Relaxed structures: Nb3W4Mo

Films of Nb3W4Mo with (110) faces were cut to different thicknesses. Each has the bulk's composition, and bare surfaces. The in-plane lattice was held at the bulk's, and all atoms relaxed.

Nb3W4Mo (P4mm), relaxed in PBEsol:
{"group": "P4mm", "cell": {"a": 3.18, "c": 12.855}, "sites": [["Mo", "1a", 0, 0, 0.7467], ["Nb", "1a", 0, 0, 0.2556], ["Nb", "1a", 0, 0, 0.9941], ["Nb", "1b", 0.5, 0.5, 0.1247], ["W", "1a", 0, 0, 0.5035], ["W", "1b", 0.5, 0.5, 0.3822], ["W", "1b", 0.5, 0.5, 0.6257], ["W", "1b", 0.5, 0.5, 0.8675]]}

The (110) surface of Nb3W4Mo (P4mm), 4.5 Å film, relaxed in r2SCAN:
16
Lattice="12.9511 0 0 0 4.524 0 0 0 15.2484" pbc="T T F"
Nb 0.135 2.262 6.455
Nb 9.559 2.262 6.474
W 4.859 0 6.616
W 7.958 0 6.625
Mo 3.307 2.262 6.564
W 6.411 2.262 6.576
W 1.756 0 6.661
Nb 11.344 0 6.671
W 1.756 2.262 8.588
W 4.859 2.262 8.632
W 7.958 2.262 8.623
Nb 11.344 2.262 8.577
Mo 3.307 0 8.684
W 6.411 0 8.673
Nb 0.135 0 8.793
Nb 9.559 0 8.774

The (110) surface of Nb3W4Mo (P4mm), 4.5 Å film, relaxed in PBEsol:
16
Lattice="12.855 0 0 0 4.4969 0 0 0 15.2484" pbc="T T F"
Nb 0.107 2.248 6.479
Nb 9.517 2.248 6.493
W 4.822 0 6.62
W 7.913 0 6.627
Nb 11.257 0 6.642
Mo 3.273 2.248 6.571
W 6.374 2.248 6.576
W 1.729 0 6.661
W 1.729 2.248 8.587
W 4.822 2.248 8.628
W 7.913 2.248 8.621
Nb 11.257 2.248 8.607
Mo 3.273 0 8.677
W 6.374 0 8.672
Nb 0.107 0 8.77
Nb 9.517 0 8.756

The (110) surface of Nb3W4Mo (P4mm), 6.7 Å film, relaxed in r2SCAN:
24
Lattice="12.9511 0 0 0 4.524 0 0 0 17.4969" pbc="T T F"
Nb 11.328 0 6.439
Nb 0.105 2.262 6.436
Nb 9.596 2.262 6.421
W 1.737 0 6.595
W 4.877 0 6.582
W 7.971 0 6.562
Mo 3.278 2.262 6.592
W 6.438 2.262 6.608
Nb 0.055 0 8.748
Mo 3.275 0 8.748
W 6.441 0 8.748
Nb 9.654 0 8.748
W 1.694 2.262 8.748
W 4.848 2.262 8.748
W 8.026 2.262 8.748
Nb 11.333 2.262 8.748
W 1.737 0 10.902
W 4.877 0 10.914
W 7.971 0 10.935
Mo 3.278 2.262 10.905
W 6.438 2.262 10.889
Nb 11.328 0 11.058
Nb 0.105 2.262 11.061
Nb 9.596 2.262 11.076

The (110) surface of Nb3W4Mo (P4mm), 6.7 Å film, relaxed in PBEsol:
24
Lattice="12.855 0 0 0 4.4969 0 0 0 17.4969" pbc="T T F"
Nb 9.54 2.248 6.445
Nb 11.244 0 6.458
Nb 0.092 2.248 6.458
W 1.712 0 6.608
W 4.836 0 6.597
W 7.925 0 6.576
Mo 3.245 2.248 6.61
W 6.397 2.248 6.619
Nb 0.045 0 8.748
Mo 3.246 0 8.748
W 6.399 0 8.748
Nb 9.593 0 8.748
W 1.668 2.248 8.748
W 4.811 2.248 8.748
W 7.98 2.248 8.748
Nb 11.251 2.248 8.748
W 1.712 0 10.889
W 4.836 0 10.9
W 7.925 0 10.921
Mo 3.245 2.248 10.886
W 6.397 2.248 10.878
Nb 11.244 0 11.039
Nb 0.092 2.248 11.038
Nb 9.54 2.248 11.052

The (110) surface of Nb3W4Mo (P4mm), 9.0 Å film, relaxed in r2SCAN:
32
Lattice="12.9511 0 0 0 4.524 0 0 0 19.7453" pbc="T T F"
Nb 11.332 0 6.438
Nb 0.132 2.262 6.427
Nb 9.574 2.262 6.417
W 1.76 0 6.593
W 4.866 0 6.618
W 7.95 0 6.57
Mo 3.295 2.262 6.601
W 6.423 2.262 6.619
Nb 0.056 0 8.717
Nb 9.659 0 8.71
W 1.691 2.262 8.729
W 8.026 2.262 8.731
Nb 11.334 2.262 8.689
Mo 3.268 0 8.752
W 6.446 0 8.754
W 4.848 2.262 8.75
W 1.691 0 11.016
W 4.848 0 10.995
W 8.026 0 11.014
Nb 0.056 2.262 11.029
Mo 3.268 2.262 10.994
W 6.446 2.262 10.991
Nb 9.659 2.262 11.036
Nb 11.334 0 11.056
Mo 3.295 0 13.144
W 6.423 0 13.126
W 4.866 2.262 13.127
W 1.76 2.262 13.152
W 7.95 2.262 13.175
Nb 0.132 0 13.318
Nb 9.574 0 13.328
Nb 11.332 2.262 13.307

The (110) surface of Nb3W4Mo (P4mm), 9.0 Å film, relaxed in PBEsol:
32
Lattice="12.855 0 0 0 4.4969 0 0 0 19.7453" pbc="T T F"
Nb 9.515 2.248 6.447
Nb 11.249 0 6.464
Nb 0.12 2.248 6.458
W 1.736 0 6.613
W 4.827 0 6.637
W 7.903 0 6.59
Mo 3.263 2.248 6.628
W 6.38 2.248 6.637
Nb 0.047 0 8.724
Nb 9.597 0 8.717
W 1.667 2.248 8.74
W 7.979 2.248 8.74
Nb 11.25 2.248 8.696
Mo 3.239 0 8.761
W 6.403 0 8.763
W 4.811 2.248 8.761
W 1.667 0 11.005
W 4.811 0 10.985
W 7.979 0 11.006
Nb 11.25 0 11.049
Nb 0.047 2.248 11.021
Mo 3.239 2.248 10.984
W 6.403 2.248 10.983
Nb 9.597 2.248 11.028
Mo 3.263 0 13.117
W 6.38 0 13.108
W 1.736 2.248 13.132
W 4.827 2.248 13.109
W 7.903 2.248 13.156
Nb 0.12 0 13.288
Nb 9.515 0 13.298
Nb 11.249 2.248 13.281

The (110) surface of Nb3W4Mo (P4mm), 11.2 Å film, relaxed in r2SCAN:
40
Lattice="12.9511 0 0 0 4.524 0 0 0 21.9938" pbc="T T F"
Nb 11.332 0 6.396
Nb 0.132 2.262 6.393
Nb 9.566 2.262 6.386
W 1.758 0 6.579
W 4.866 0 6.619
W 7.946 0 6.555
Mo 3.294 2.262 6.607
W 6.421 2.262 6.626
Nb 11.335 2.262 8.644
Nb 0.066 0 8.688
Nb 9.65 0 8.682
W 1.701 2.262 8.727
W 8.016 2.262 8.731
Mo 3.271 0 8.763
W 6.443 0 8.768
W 4.849 2.262 8.771
W 1.692 0 10.997
W 4.851 0 10.997
W 8.031 0 10.997
Nb 11.335 0 10.997
Nb 0.055 2.262 10.997
Mo 3.268 2.262 10.997
W 6.448 2.262 10.997
Nb 9.668 2.262 10.997
Mo 3.271 0 13.23
W 6.443 0 13.225
W 4.849 2.262 13.222
Nb 0.066 0 13.305
Nb 9.65 0 13.312
W 1.701 2.262 13.266
W 8.016 2.262 13.263
Nb 11.335 2.262 13.349
W 1.758 0 15.415
W 4.866 0 15.374
W 7.946 0 15.439
Mo 3.294 2.262 15.387
W 6.421 2.262 15.368
Nb 11.332 0 15.598
Nb 0.132 2.262 15.601
Nb 9.566 2.262 15.607

The (110) surface of Nb3W4Mo (P4mm), 11.2 Å film, relaxed in PBEsol:
40
Lattice="12.855 0 0 0 4.4969 0 0 0 21.9938" pbc="T T F"
Nb 11.248 0 6.426
Nb 0.115 2.248 6.434
Nb 9.513 2.248 6.426
W 1.733 0 6.606
W 4.828 0 6.648
W 7.901 0 6.58
Mo 3.261 2.248 6.639
W 6.38 2.248 6.648
Nb 0.055 0 8.704
Nb 9.589 0 8.697
W 1.677 2.248 8.744
W 7.969 2.248 8.745
Nb 11.252 2.248 8.664
Mo 3.241 0 8.778
W 6.4 0 8.782
W 4.811 2.248 8.786
W 1.671 0 10.997
W 4.813 0 10.997
W 7.982 0 10.997
Nb 11.253 0 10.997
Nb 0.048 2.248 10.997
Mo 3.239 2.248 10.997
W 6.404 2.248 10.997
Nb 9.605 2.248 10.997
Mo 3.241 0 13.216
W 6.4 0 13.212
W 1.677 2.248 13.25
W 4.811 2.248 13.208
W 7.969 2.248 13.249
Nb 0.055 0 13.29
Nb 9.589 0 13.297
Nb 11.252 2.248 13.33
W 4.828 0 15.346
W 6.38 2.248 15.346
W 1.733 0 15.388
W 7.901 0 15.414
Mo 3.261 2.248 15.355
Nb 11.248 0 15.568
Nb 0.115 2.248 15.56
Nb 9.513 2.248 15.568
